Orthorhombic Sn3Ge2Pb from first principles

This crystal was built from Sn3Ge2Si (Imm2; itself made from Ge by substitution) by replacing Si by Pb.

The geometry is from PBEsol (GPAW, 550 eV cutoff) under symmetry constraints. Values from the machine-learned potential PET-OMat-S follow a separate relaxation.

Computing times, on virtual CPUs of a shared server
Method | k-points | One run
PBEsol (GPAW) | 9×9×9 | 2.6 min on 8 CPUs
revTPSS (VASP) | 9×9×9 | not given
PET-OMat-S | n/a | under 1 s on 1 CPU
One run is the wall time to compute the 6-atom cell from scratch, at fixed geometry with those k-points, plus any analysis of its bands, orbitals and charges, which differs between methods.

The density of states is a broadened average over interpolated bands, and can be 20% or more from the value at the Fermi level itself.

The crystal is orthorhombic, Imm2 (No. 44), with a = 4.434 Å, b = 13.386 Å, c = 6.345 Å. Its sites are Pb 2b (0, 1/2, 0.226); Ge 4d (0, 0.3283, 0.996); Sn 4d (0, 0.1748, 0.260), 2a (0, 0, 0.011).

Property | PBEsol | PET-OMat-S
Formation energy (eV/atom) | 0.102 | 0.104
Volume per atom (Å³) | 31.38 | 33.28
Bulk modulus (GPa) | n/a | 37
Density of states at E_F (states/eV per atom) | 0.12 | n/a

It has no band gap in PBEsol.

At 0 K, PET-OMat-S finds no imaginary vibration in a supercell of 48 atoms. In PBEsol it is unstable against its elements.